Relaxed structures: Hg2ZnTe3

In Hg2ZnTe3, every Zn atom was replaced by Mg or Cd. Each began in the structure of Hg2ZnTe3, and the atoms and the lattice relaxed within its symmetry.

Hg2ZnTe3 (Imm2), relaxed in r2SCAN (our DFT code):
{"group": "Imm2", "cell": {"a": 4.528, "b": 13.587, "c": 6.433}, "sites": [["Hg", "4d", 0, 0.3367, 0.9989], ["Te", "2b", 0, 0.5, 0.7238], ["Te", "4d", 0, 0.1593, 0.7641], ["Zn", "2a", 0, 0, 0.0001]]}

Hg2ZnTe3 (Imm2), relaxed in PBEsol (our DFT code):
{"group": "Imm2", "cell": {"a": 4.49, "b": 13.469, "c": 6.372}, "sites": [["Hg", "4d", 0, 0.3364, 0.9989], ["Te", "2b", 0, 0.5, 0.7245], ["Te", "4d", 0, 0.1595, 0.7636], ["Zn", "2a", 0, 0, 0.0006]]}

Hg2ZnTe3 (Imm2), relaxed in PBEsol+D3(BJ) (Quantum ESPRESSO):
{"group": "Imm2", "cell": {"a": 4.44, "b": 13.328, "c": 6.31}, "sites": [["Hg", "4d", 0, 0.3365, 0.9983], ["Te", "2b", 0, 0.5, 0.7236], ["Te", "4d", 0, 0.1592, 0.7641], ["Zn", "2a", 0, 0, 0.0016]]}

Hg2ZnTe3 (Imm2), relaxed in mBEEF (VASP):
{"group": "Imm2", "cell": {"a": 4.538, "b": 13.597, "c": 6.358}, "sites": [["Hg", "4d", 0, 0.3368, 0.9994], ["Te", "2b", 0, 0.5, 0.272], ["Te", "4d", 0, 0.1613, 0.2383], ["Zn", "2a", 0, 0, 0.0027]]}

Hg2MgTe3 (Imm2), relaxed in r2SCAN (our DFT code):
{"group": "Imm2", "cell": {"a": 4.64, "b": 13.855, "c": 6.514}, "sites": [["Hg", "4d", 0, 0.3333, 0.0005], ["Mg", "2a", 0, 0, 0.9965], ["Te", "2b", 0, 0.5, 0.2577], ["Te", "4d", 0, 0.1643, 0.2474]]}

Hg2MgTe3 (Imm2), relaxed in PBEsol+D3(BJ) (Quantum ESPRESSO):
{"group": "Imm2", "cell": {"a": 4.561, "b": 13.597, "c": 6.383}, "sites": [["Hg", "4d", 0, 0.3334, 0.9998], ["Mg", "2a", 0, 0, 0.0035], ["Te", "2b", 0, 0.5, 0.7422], ["Te", "4d", 0, 0.1645, 0.7524]]}

Hg2MgTe3 (Imm2), relaxed in mBEEF (VASP):
{"group": "Imm2", "cell": {"a": 4.618, "b": 13.789, "c": 6.479}, "sites": [["Hg", "4d", 0, 0.3338, 0.9995], ["Mg", "2a", 0, 0, 0.998], ["Te", "2b", 0, 0.5, 0.2554], ["Te", "4d", 0, 0.1658, 0.2488]]}

Hg2CdTe3 (Imm2), relaxed in r2SCAN (our DFT code):
{"group": "Imm2", "cell": {"a": 4.65, "b": 13.934, "c": 6.559}, "sites": [["Cd", "2a", 0, 0, 0.9992], ["Hg", "4d", 0, 0.3332, 0.0001], ["Te", "2b", 0, 0.5, 0.2512], ["Te", "4d", 0, 0.1663, 0.2497]]}

Hg2CdTe3 (Imm2), relaxed in mBEEF (VASP):
{"group": "Imm2", "cell": {"a": 4.63, "b": 13.876, "c": 6.532}, "sites": [["Cd", "2a", 0, 0, 0.0002], ["Hg", "4d", 0, 0.333, 0.0002], ["Te", "2b", 0, 0.5, 0.7527], ["Te", "4d", 0, 0.1677, 0.7483]]}

Hg2CdTe3 (Imm2), held on the lattice of Hg2ZnTe3, relaxed in r2SCAN (our DFT code):
{"group": "Imm2", "cell": {"a": 4.528, "b": 13.587, "c": 6.432}, "sites": [["Cd", "2a", 0, 0, 0.001], ["Hg", "4d", 0, 0.333, 0.9995], ["Te", "2b", 0, 0.5, 0.749], ["Te", "4d", 0, 0.1661, 0.7505]]}

Hg2CdTe3 (Imm2), held on the lattice of Hg2ZnTe3, relaxed in PBEsol (our DFT code):
{"group": "Imm2", "cell": {"a": 4.49, "b": 13.469, "c": 6.372}, "sites": [["Cd", "2a", 0, 0, 0.9992], ["Hg", "4d", 0, 0.3332, 0.0003], ["Te", "2b", 0, 0.5, 0.2514], ["Te", "4d", 0, 0.1661, 0.2494]]}

Hg2CdTe3 (Imm2), held on the lattice of Hg2ZnTe3, relaxed in mBEEF (VASP):
{"group": "Imm2", "cell": {"a": 4.537, "b": 13.594, "c": 6.359}, "sites": [["Cd", "2a", 0, 0, 0.0002], ["Hg", "4d", 0, 0.3332, 0.9995], ["Te", "2b", 0, 0.5, 0.2483], ["Te", "4d", 0, 0.1675, 0.2512]]}
